Orthorhombic TaNb4VN6 from first principles

TaNb4VN6 was built from TaNb5N6 (P-62m; itself made from NbN by substitution) by replacing 20% of the Nb by V in an ordered pattern.

How was it computed?
We optimised the atoms and lattice with plane-wave r2SCAN in VASP, keeping the symmetry. For comparison we relaxed it with PBEsol (VASP) and the machine-learned potential PET-OMAD-S.

Computing times, on virtual CPUs of a shared server
Method | k-points | One run
r2SCAN (VASP) | 8×8×6 | not given
r2SCAN (GPAW) | 8×8×6 | 17 min on 8 CPUs
PBEsol (VASP) | 8×8×6 | not given
r2SCAN+rVV10 (VASP) | 8×8×6 | not given
PET-OMAD-S | n/a | under 1 s on 1 CPU
One run is the wall time to compute the 12-atom cell from scratch, at fixed geometry with those k-points, plus any analysis of its bands, orbitals and charges, which differs between methods.

The density of states is a broadened average over interpolated bands, and can be 20% or more from the value at the Fermi level itself.

What does the calculation predict?
Method | Formation energy (eV/atom) | Volume per atom (Å³) | Bulk modulus (GPa) | Density of states within 0.4 eV of E_F (states/eV per atom)
r2SCAN | −1.312 | 10.34 | n/a | 0.20
PBEsol | −1.320 | 10.12 | n/a | 0.24
PET-OMAD-S | −1.305 | 10.12 | 300 | n/a

It has no band gap in r2SCAN, and the states at the Fermi level are mainly Nb d and V d.

What is known of its stability?
At 0 K, PET-OMAD-S finds no imaginary vibration at the zone centre. Its r2SCAN energy of mixing from TaNb5N6 and TaV5N6 in the P-62m structure is +17 meV/atom.

Where are the atoms?
Orthorhombic, Amm2 (No. 38), with a = 5.526 Å, b = 8.820 Å, c = 5.090 Å
N 8f (0.246, 0.163, 0.167), 4c (0.246, 0, 0.665)
V 2a (0, 0, 0.334)
Nb 4d (0, 0.333, 0.332), 4e (1/2, 1/3, 0.000)
Ta 2b (1/2, 0, 0.000)